Relaxed structures: TiAs

A uniaxial stress strained TiAs along [11-20]. Positive strain is tensile. The atoms and the rest of the lattice relaxed, so that the only stress is the imposed one.

TiAs (P63/mmc), relaxed in MS0 (VASP):
{"group": "P6_3/mmc", "cell": {"a": 3.63, "c": 12.006}, "sites": [["As", "2a", 0, 0, 0], ["As", "2c", "1/3", "2/3", 0.25], ["Ti", "4f", "1/3", "2/3", 0.6173]]}

TiAs (P63/mmc), +1.5% uniaxial strain along [11-20], relaxed in r2SCAN (our DFT code):
{"group": "Cmcm", "cell": {"a": 3.696, "b": 6.286, "c": 11.976}, "sites": [["As", "4a", 0, 0, 0], ["As", "4c", 0, 0.3302, 0.75], ["Ti", "8f", 0, 0.335, 0.1174]]}

TiAs (P63/mmc), +1.5% uniaxial strain along [11-20], relaxed in PBEsol (our DFT code):
{"group": "Cmcm", "cell": {"a": 3.652, "b": 6.212, "c": 11.898}, "sites": [["As", "4a", 0, 0, 0], ["As", "4c", 0, 0.3296, 0.75], ["Ti", "8f", 0, 0.3352, 0.117]]}

TiAs (P63/mmc), +1.5% uniaxial strain along [11-20], relaxed in LDA (VASP):
{"group": "Cmcm", "cell": {"a": 3.628, "b": 6.169, "c": 11.814}, "sites": [["As", "4a", 0, 0, 0], ["As", "4c", 0, 0.3296, 0.75], ["Ti", "8f", 0, 0.3352, 0.117]]}

TiAs (P63/mmc), +1.5% uniaxial strain along [11-20], relaxed in LAK (VASP):
{"group": "Cmcm", "cell": {"a": 3.73, "b": 6.349, "c": 12.073}, "sites": [["As", "4a", 0, 0, 0], ["As", "4c", 0, 0.3312, 0.75], ["Ti", "8f", 0, 0.3339, 0.1176]]}

TiAs (P63/mmc), +1.5% uniaxial strain along [11-20], relaxed in HSE06 (our DFT code):
{"group": "Cmcm", "cell": {"a": 3.667, "b": 6.225, "c": 11.926}, "sites": [["As", "4a", 0, 0, 0], ["As", "4c", 0, 0.3297, 0.75], ["Ti", "8f", 0, 0.3353, 0.1166]]}

TiAs (P63/mmc), +3% uniaxial strain along [11-20], relaxed in r2SCAN (our DFT code):
{"group": "Cmcm", "cell": {"a": 3.75, "b": 6.266, "c": 11.919}, "sites": [["As", "4a", 0, 0, 0], ["As", "4c", 0, 0.3271, 0.75], ["Ti", "8f", 0, 0.3366, 0.1174]]}

TiAs (P63/mmc), +3% uniaxial strain along [11-20], relaxed in PBEsol (our DFT code):
{"group": "Cmcm", "cell": {"a": 3.706, "b": 6.191, "c": 11.836}, "sites": [["As", "4a", 0, 0, 0], ["As", "4c", 0, 0.326, 0.75], ["Ti", "8f", 0, 0.337, 0.1169]]}

TiAs (P63/mmc), +3% uniaxial strain along [11-20], relaxed in LDA (VASP):
{"group": "Cmcm", "cell": {"a": 3.681, "b": 6.149, "c": 11.752}, "sites": [["As", "4a", 0, 0, 0], ["As", "4c", 0, 0.3259, 0.75], ["Ti", "8f", 0, 0.337, 0.1169]]}

TiAs (P63/mmc), +3% uniaxial strain along [11-20], relaxed in LAK (VASP):
{"group": "Cmcm", "cell": {"a": 3.786, "b": 6.334, "c": 12.013}, "sites": [["As", "4a", 0, 0, 0], ["As", "4c", 0, 0.3292, 0.75], ["Ti", "8f", 0, 0.3343, 0.1173]]}

TiAs (P63/mmc), +3% uniaxial strain along [11-20], relaxed in HSE06 (our DFT code):
{"group": "Cmcm", "cell": {"a": 3.721, "b": 6.201, "c": 11.872}, "sites": [["As", "4a", 0, 0, 0], ["As", "4c", 0, 0.3265, 0.75], ["Ti", "8f", 0, 0.337, 0.1165]]}

TiAs (P63/mmc), +4.5% uniaxial strain along [11-20], relaxed in r2SCAN (our DFT code):
{"group": "Cmcm", "cell": {"a": 3.805, "b": 6.247, "c": 11.863}, "sites": [["As", "4a", 0, 0, 0], ["As", "4c", 0, 0.3242, 0.75], ["Ti", "8f", 0, 0.3382, 0.1173]]}

TiAs (P63/mmc), +4.5% uniaxial strain along [11-20], relaxed in PBEsol (our DFT code):
{"group": "Cmcm", "cell": {"a": 3.76, "b": 6.17, "c": 11.777}, "sites": [["As", "4a", 0, 0, 0], ["As", "4c", 0, 0.3225, 0.75], ["Ti", "8f", 0, 0.3388, 0.1168]]}

TiAs (P63/mmc), +4.5% uniaxial strain along [11-20], relaxed in LDA (VASP):
{"group": "Cmcm", "cell": {"a": 3.735, "b": 6.129, "c": 11.692}, "sites": [["As", "4a", 0, 0, 0], ["As", "4c", 0, 0.3223, 0.75], ["Ti", "8f", 0, 0.3389, 0.1168]]}

TiAs (P63/mmc), +4.5% uniaxial strain along [11-20], relaxed in LAK (VASP):
{"group": "Cmcm", "cell": {"a": 3.841, "b": 6.299, "c": 11.966}, "sites": [["As", "4a", 0, 0, 0], ["As", "4c", 0, 0.3217, 0.75], ["Ti", "8f", 0, 0.3408, 0.1168]]}

TiAs (P63/mmc), +4.5% uniaxial strain along [11-20], relaxed in MS0 (VASP):
{"group": "Cmcm", "cell": {"a": 3.793, "b": 6.211, "c": 11.852}, "sites": [["As", "4a", 0, 0, 0], ["As", "4c", 0, 0.3221, 0.75], ["Ti", "8f", 0, 0.3394, 0.1172]]}

TiAs (P63/mmc), +4.5% uniaxial strain along [11-20], relaxed in HSE06 (our DFT code):
{"group": "Cmcm", "cell": {"a": 3.775, "b": 6.181, "c": 11.818}, "sites": [["As", "4a", 0, 0, 0], ["As", "4c", 0, 0.3235, 0.75], ["Ti", "8f", 0, 0.3386, 0.1164]]}

TiAs (P63/mmc), +4.5% uniaxial strain along [11-20], other dimensions held, relaxed in r2SCAN (our DFT code):
{"group": "Cmcm", "cell": {"a": 3.805, "b": 6.306, "c": 12.035}, "sites": [["As", "4a", 0, 0, 0], ["As", "4c", 0, 0.3264, 0.75], ["Ti", "8f", 0, 0.337, 0.1174]]}

TiAs (P63/mmc), +4.5% uniaxial strain along [11-20], other dimensions held, relaxed in PBEsol (our DFT code):
{"group": "Cmcm", "cell": {"a": 3.76, "b": 6.233, "c": 11.961}, "sites": [["As", "4a", 0, 0, 0], ["As", "4c", 0, 0.3251, 0.75], ["Ti", "8f", 0, 0.3376, 0.1169]]}

TiAs (P63/mmc), +4.5% uniaxial strain along [11-20], other dimensions held, relaxed in LDA (VASP):
{"group": "Cmcm", "cell": {"a": 3.735, "b": 6.191, "c": 11.877}, "sites": [["As", "4a", 0, 0, 0], ["As", "4c", 0, 0.325, 0.75], ["Ti", "8f", 0, 0.3376, 0.1169]]}

TiAs (P63/mmc), +4.5% uniaxial strain along [11-20], other dimensions held, relaxed in LAK (VASP):
{"group": "Cmcm", "cell": {"a": 3.841, "b": 6.366, "c": 12.135}, "sites": [["As", "4a", 0, 0, 0], ["As", "4c", 0, 0.3265, 0.75], ["Ti", "8f", 0, 0.3369, 0.1171]]}

TiAs (P63/mmc), +4.5% uniaxial strain along [11-20], other dimensions held, relaxed in HSE06 (our DFT code):
{"group": "Cmcm", "cell": {"a": 3.775, "b": 6.257, "c": 11.976}, "sites": [["As", "4a", 0, 0, 0], ["As", "4c", 0, 0.3263, 0.75], ["Ti", "8f", 0, 0.3373, 0.1165]]}
